Relaxed structures: Mg2SiO4

A uniaxial stress strained Mg2SiO4 along [100]. Positive strain is tensile. The atoms and the rest of the lattice relaxed, so that the only stress is the imposed one.

Mg2SiO4 (Pnma), -1.5% uniaxial strain along [100], relaxed in PBEsol (VASP):
{"group": "Pnma", "cell": {"a": 10.04, "b": 6.005, "c": 4.774}, "sites": [["Mg", "4a", 0, 0, 0], ["Mg", "4c", 0.2235, 0.25, 0.5108], ["O", "4c", 0.0557, 0.25, 0.2758], ["O", "4c", 0.0912, 0.75, 0.2327], ["O", "8d", 0.1641, 0.5323, 0.7241], ["Si", "4c", 0.0939, 0.75, 0.5735]]}

Mg2SiO4 (Pnma), -3% uniaxial strain along [100], relaxed in PBEsol (VASP):
{"group": "Pnma", "cell": {"a": 9.887, "b": 6.031, "c": 4.786}, "sites": [["Mg", "4a", 0, 0, 0], ["Mg", "4c", 0.2235, 0.25, 0.5131], ["O", "4c", 0.057, 0.25, 0.2737], ["O", "4c", 0.0906, 0.75, 0.234], ["O", "8d", 0.1649, 0.5328, 0.724], ["Si", "4c", 0.0941, 0.75, 0.574]]}

Mg2SiO4 (Pnma), -4.5% uniaxial strain along [100], relaxed in PBEsol (VASP):
{"group": "Pnma", "cell": {"a": 9.734, "b": 6.059, "c": 4.798}, "sites": [["Mg", "4a", 0, 0, 0], ["Mg", "4c", 0.2234, 0.25, 0.5157], ["O", "4c", 0.0582, 0.25, 0.2713], ["O", "4c", 0.0898, 0.75, 0.2354], ["O", "8d", 0.1658, 0.5334, 0.7238], ["Si", "4c", 0.0945, 0.75, 0.5746]]}

Mg2SiO4 (Pnma), -4.5% uniaxial strain along [100], other dimensions held, relaxed in PBEsol (VASP):
{"group": "Pnma", "cell": {"a": 9.734, "b": 5.98, "c": 4.763}, "sites": [["Mg", "4a", 0, 0, 0], ["Mg", "4c", 0.2238, 0.25, 0.5146], ["O", "4c", 0.0582, 0.25, 0.2723], ["O", "4c", 0.0901, 0.75, 0.2338], ["O", "8d", 0.166, 0.5318, 0.7253], ["Si", "4c", 0.0947, 0.75, 0.5741]]}
